Relaxed structures: GdMg

In GdMg, every Mg atom was replaced by Cu, Ag, Cd or In. Each began in the structure of GdMg, and the atoms and the lattice relaxed within its symmetry.

GdMg (Pm-3m), spin-polarized, relaxed in PBEsol (VASP):
{"group": "Pm-3m", "cell": {"a": 3.78}, "sites": [["Gd", "1a", 0, 0, 0], ["Mg", "1b", 0.5, 0.5, 0.5]]}

GdMg (Pm-3m), spin-polarized, relaxed in r2SCAN (VASP):
{"group": "Pm-3m", "cell": {"a": 3.828}, "sites": [["Gd", "1a", 0, 0, 0], ["Mg", "1b", 0.5, 0.5, 0.5]]}

GdCd (Pm-3m), spin-polarized, relaxed in PBEsol (VASP):
{"group": "Pm-3m", "cell": {"a": 3.714}, "sites": [["Cd", "1b", 0.5, 0.5, 0.5], ["Gd", "1a", 0, 0, 0]]}

GdIn (Pm-3m), spin-polarized, unstable to distortion according to a learned potential, relaxed in PBEsol (VASP):
{"group": "Pm-3m", "cell": {"a": 3.741}, "sites": [["Gd", "1a", 0, 0, 0], ["In", "1b", 0.5, 0.5, 0.5]]}

GdIn (Pm-3m), spin-polarized, unstable to distortion according to a learned potential, relaxed in r2SCAN (VASP):
{"group": "Pm-3m", "cell": {"a": 3.789}, "sites": [["Gd", "1a", 0, 0, 0], ["In", "1b", 0.5, 0.5, 0.5]]}

GdCd (Pm-3m), held on the lattice of GdMg, spin-polarized, relaxed in PBEsol (VASP):
{"group": "Pm-3m", "cell": {"a": 3.78}, "sites": [["Cd", "1b", 0.5, 0.5, 0.5], ["Gd", "1a", 0, 0, 0]]}
